Relaxed structures: SiC

The amount of P in SiC was varied, by putting it in place of one C atom in cells of 54, 32 and 16 atoms. In each cell the atoms and the lattice relaxed.

P substituting for C in SiC (F-43m), 3.7% P, spin-polarized, relaxed in PBE (VASP):
{"group": "F-43m", "cell": {"a": 13.228}, "sites": [["C", "16e", 0.1666, 0.1666, 0.3334], ["C", "16e", 0.1667, 0.1667, 0.6667], ["C", "24f", 0, 0, 0.3334], ["C", "48h", 0.0004, 0.1685, 0.8315], ["P", "4a", 0, 0, 0], ["Si", "4d", 0.25, 0.25, 0.75], ["Si", "16e", 0.0833, 0.0833, 0.4167], ["Si", "16e", 0.094, 0.094, 0.094], ["Si", "24g", 0.0835, 0.25, 0.25], ["Si", "48h", 0.0832, 0.0832, 0.7492]]}

P substituting for C in SiC (F-43m), 6.25% P, spin-polarized, relaxed in PBE (VASP):
{"group": "I-43m", "cell": {"a": 8.859}, "sites": [["C", "6b", 0, 0, 0.5], ["C", "24g", 0, 0.2536, 0.7464], ["P", "2a", 0, 0, 0], ["Si", "8c", 0.1419, 0.1419, 0.1419], ["Si", "24g", 0.123, 0.123, 0.6247]]}

P substituting for C in SiC (F-43m), 12.5% P, relaxed in PBE (VASP):
{"group": "F-43m", "cell": {"a": 8.972}, "sites": [["C", "4b", 0, 0, 0.5], ["C", "24g", 0.0028, 0.25, 0.75], ["P", "4a", 0, 0, 0], ["Si", "16e", 0.1253, 0.1253, 0.6253], ["Si", "16e", 0.1402, 0.1402, 0.1402]]}
